Relaxed structures: Sc2AlN3

The outermost plane of Sc on both faces of a (100) film of Sc2AlN3 was replaced by Ga, Y or In. The film has 24 atoms in its cell. They relaxed, at the in-plane lattice that an earlier step gave it.

A (100) film of Sc2AlN3, about 11 Å thick ({211} on the underlying cubic axes), relaxed in PBEsol:
24
Lattice="3.0707 0 0 0 7.5184 0 0 0 22.7063" pbc="T T F"
N 0.768 2.31 6.753
Sc 0.768 6.537 6.768
Sc 2.303 3.455 7.243
N 2.303 7.457 7.597
N 0.768 5.071 8.183
Al 0.768 1.261 8.32
N 2.303 2.392 9.155
Al 2.303 6.208 9.184
N 0.768 7.422 9.95
Sc 0.768 3.72 9.969
N 2.303 4.994 10.839
Sc 2.303 1.167 10.897
Sc 0.768 6.244 11.809
N 0.768 2.417 11.868
Sc 2.303 3.69 12.738
N 2.303 7.507 12.757
Al 0.768 1.203 13.523
N 0.768 5.019 13.551
Al 2.303 6.15 14.387
N 2.303 2.339 14.524
N 0.768 7.472 15.11
Sc 0.768 3.955 15.464
Sc 2.303 0.874 15.938
N 2.303 5.101 15.953

A (100) film of Sc2AlN3, about 11 Å thick ({211} on the underlying cubic axes), relaxed in r2SCAN:
24
Lattice="3.0707 0 0 0 7.5184 0 0 0 22.7063" pbc="T T F"
N 0.768 2.285 6.722
Sc 0.768 6.553 6.738
Sc 2.303 3.437 7.203
N 2.303 7.454 7.593
N 0.768 5.075 8.155
Al 0.768 1.26 8.306
N 2.303 2.384 9.136
Al 2.303 6.217 9.164
Sc 0.768 3.73 9.948
N 0.768 7.421 9.938
N 2.303 4.999 10.822
Sc 2.303 1.168 10.898
Sc 0.768 6.242 11.808
N 0.768 2.411 11.884
Sc 2.303 3.681 12.759
N 2.303 7.508 12.768
Al 0.768 1.194 13.542
N 0.768 5.026 13.57
Al 2.303 6.151 14.4
N 2.303 2.336 14.551
N 0.768 7.475 15.113
Sc 0.768 3.974 15.503
Sc 2.303 0.857 15.968
N 2.303 5.126 15.985

A (100) film of Sc2AlN3, about 11 Å thick ({211} on the underlying cubic axes), with Ga for the outermost Sc, relaxed in PBEsol:
24
Lattice="3.0707 0 0 0 7.5184 0 0 0 22.1968" pbc="T T F"
N 0.768 2.432 6.508
Ga 0.768 6.481 6.716
Sc 2.303 3.573 6.963
N 2.303 7.426 7.358
Al 0.768 1.315 7.993
N 0.768 5.07 8.027
N 2.303 2.402 8.88
Al 2.303 6.207 8.987
Sc 0.768 3.707 9.716
N 0.768 7.419 9.685
Sc 2.303 1.172 10.606
N 2.303 4.996 10.616
N 0.768 2.415 11.581
Sc 0.768 6.239 11.591
Sc 2.303 3.704 12.481
N 2.303 7.511 12.511
Al 0.768 1.203 13.21
N 0.768 5.009 13.316
N 2.303 2.341 14.169
Al 2.303 6.096 14.203
N 0.768 7.503 14.838
Sc 0.768 3.838 15.234
Ga 2.303 0.93 15.48
N 2.303 4.979 15.688

A (100) film of Sc2AlN3, about 11 Å thick ({211} on the underlying cubic axes), with Ga for the outermost Sc, relaxed in r2SCAN:
24
Lattice="3.0707 0 0 0 7.5184 0 0 0 22.1968" pbc="T T F"
N 0.768 2.428 6.471
Ga 0.768 6.498 6.715
Sc 2.303 3.564 6.914
N 2.303 7.433 7.338
Al 0.768 1.334 7.963
N 0.768 5.088 8.008
N 2.303 2.396 8.858
Al 2.303 6.218 8.975
Sc 0.768 3.716 9.699
N 0.768 7.415 9.675
Sc 2.303 1.173 10.599
N 2.303 5 10.603
N 0.768 2.411 11.594
Sc 0.768 6.238 11.598
Sc 2.303 3.695 12.498
N 2.303 7.514 12.522
Al 0.768 1.193 13.222
N 0.768 5.014 13.339
N 2.303 2.322 14.189
Al 2.303 6.076 14.234
N 0.768 7.496 14.859
Sc 0.768 3.847 15.282
Ga 2.303 0.913 15.482
N 2.303 4.983 15.726

A (100) film of Sc2AlN3, about 11 Å thick ({211} on the underlying cubic axes), with Y for the outermost Sc, relaxed in PBEsol:
24
Lattice="3.0707 0 0 0 7.5184 0 0 0 22.1968" pbc="T T F"
Y 0.768 6.715 6.26
N 0.768 2.181 6.467
Sc 2.303 3.399 6.967
N 2.303 7.482 7.435
N 0.768 5.039 7.863
Al 0.768 1.247 8.142
N 2.303 2.394 8.901
Al 2.303 6.175 8.885
Sc 0.768 3.733 9.698
N 0.768 7.429 9.717
N 2.303 4.989 10.566
Sc 2.303 1.165 10.674
Sc 0.768 6.246 11.523
N 0.768 2.422 11.631
Sc 2.303 3.677 12.499
N 2.303 7.5 12.48
Al 0.768 1.235 13.312
N 0.768 5.017 13.296
Al 2.303 6.164 14.055
N 2.303 2.371 14.334
N 0.768 7.447 14.762
Sc 0.768 4.012 15.23
N 2.303 5.23 15.729
Y 2.303 0.696 15.937

A (100) film of Sc2AlN3, about 11 Å thick ({211} on the underlying cubic axes), with In for the outermost Sc, relaxed in PBEsol:
24
Lattice="3.0707 0 0 0 7.5184 0 0 0 22.1968" pbc="T T F"
In 0.768 6.519 6.253
N 0.768 2.418 6.488
Sc 2.303 3.632 7.017
N 2.303 -0.001 7.45
Al 0.768 1.246 7.994
N 0.768 5.039 7.99
N 2.303 2.423 8.877
Al 2.303 6.224 8.926
Sc 0.768 3.707 9.727
N 0.768 7.417 9.716
Sc 2.303 1.169 10.624
N 2.303 4.995 10.607
N 0.768 2.416 11.589
Sc 0.768 6.241 11.573
Sc 2.303 3.704 12.47
N 2.303 7.512 12.481
Al 0.768 1.186 13.27
N 0.768 4.988 13.32
N 2.303 2.372 14.207
Al 2.303 6.164 14.202
N 0.768 7.411 14.747
Sc 0.768 3.779 15.18
N 2.303 4.992 15.709
In 2.303 0.892 15.943

A (100) film of Sc2AlN3, about 11 Å thick ({211} on the underlying cubic axes), with In for the outermost Sc, relaxed in r2SCAN:
24
Lattice="3.0707 0 0 0 7.5184 0 0 0 22.1968" pbc="T T F"
In 0.768 6.534 6.227
N 0.768 2.407 6.457
Sc 2.303 3.628 6.985
N 2.303 0.003 7.428
Al 0.768 1.249 7.971
N 0.768 5.051 7.967
N 2.303 2.417 8.857
Al 2.303 6.238 8.906
Sc 0.768 3.716 9.711
N 0.768 7.414 9.701
Sc 2.303 1.17 10.622
N 2.303 4.999 10.595
N 0.768 2.411 11.602
Sc 0.768 6.241 11.575
Sc 2.303 3.695 12.486
N 2.303 7.515 12.496
Al 0.768 1.173 13.291
N 0.768 4.994 13.34
N 2.303 2.359 14.23
Al 2.303 6.162 14.225
N 0.768 7.408 14.769
Sc 0.768 3.782 15.211
N 2.303 5.004 15.74
In 2.303 0.877 15.969
